Crystal record: MnIr2In4 (R-3m)

This crystal was modelled from MnIr2Al4 (R-3m) by replacing Al by In.

The DFT code relaxed the cell in PBEsol, with the DFT code's soft PAW datasets, plane waves to 420 eV, Gaussian smearing of 0.1 eV. A copy was also relaxed with the hybrid HSE12s, the machine-learned potential MACE-MPA-0 and r2SCAN.

Computing times, on virtual CPUs of a shared AMD EPYC server
Method | k-points | One run
PBEsol | 10×10×10 | 98 s on 1 CPU
r2SCAN | 10×10×10 | 46 s on 2 CPUs
HSE12s | 8×8×8 | 76 s on 16 CPUs
MACE-MPA-0 | n/a | under 1 s on 1 CPU
PBEsol+DMFT (w2dynamics) | 8×8×8 | not given
One run is the wall time to compute the 7-atom cell from scratch, at fixed geometry with those k-points, plus any analysis of its bands, orbitals and charges, which differs between methods. DMFT's k-points and times are for primitive cells, which can have fewer atoms, and one run covers its bands and all the iterations of its loop.

The formation energy's elemental references include antiferromagnetic fcc Mn. HSE12s tends to make a metal's bands too wide and its moments too large, so a GGA is often nearer to measurement. HSE12s is a refit of the screened hybrid HSE06, with more exact exchange of half the range. The density of states is a broadened average over interpolated bands, and can be 20% or more from the value at the Fermi level itself. Bulk MnIr2In4 was computed with parallel spins. At its relaxed geometry under PBEsol, the lower of two antiparallel starts ends about 20 meV per magnetic atom lower, so the moment, gap and stability given are not the ground state's.

The crystal is trigonal (R-3m). Its primitive cell in fractional coordinates:
a, b, c = 4.532, 4.532, 7.697 Å; α, β, γ = 107.12°, 107.12°, 60°
In 0.1306 0.1306 0.3919
In 0.8694 0.8694 0.6081
In 0.384 0.384 0.152
In 0.616 0.616 0.848
Mn 0 0 0
Ir 0.257 0.257 0.7711
Ir 0.743 0.743 0.2289

Property | PBEsol | HSE12s | MACE-MPA-0 | r2SCAN
Formation energy (eV/atom) | −0.102 | n/a | −0.105 | −0.278
Spin moment per atom (μB) | 0.48 | 0.58 | n/a | 0.51
Volume per atom (Å³) | 18.39 | 19.03 | 19.36 | 18.87
Bulk modulus (GPa) | 137 | n/a | n/a | 131
Density of states at E_F (states/eV per atom) | 0.35 | 0.35 | n/a | 0.34
Shear modulus (GPa) | 37 | n/a | n/a | 36

It has no band gap in PBEsol. It has none in HSE12s either. Dynamical mean-field theory (PBEsol+DMFT in w2dynamics; U = 6 eV and J = 0.76 eV on Mn d) describes the paramagnet at 600 K. Such results depend on U and J. The paramagnet is a metal whose carriers scatter strongly off the large moments of Mn, so no mass enhancement is given. It has unscreened d moments of up to 3.4 μB.

At 0 K, PBEsol finds no imaginary vibration at the zone centre, though MACE-MPA-0 finds almost no stiffness against one strain.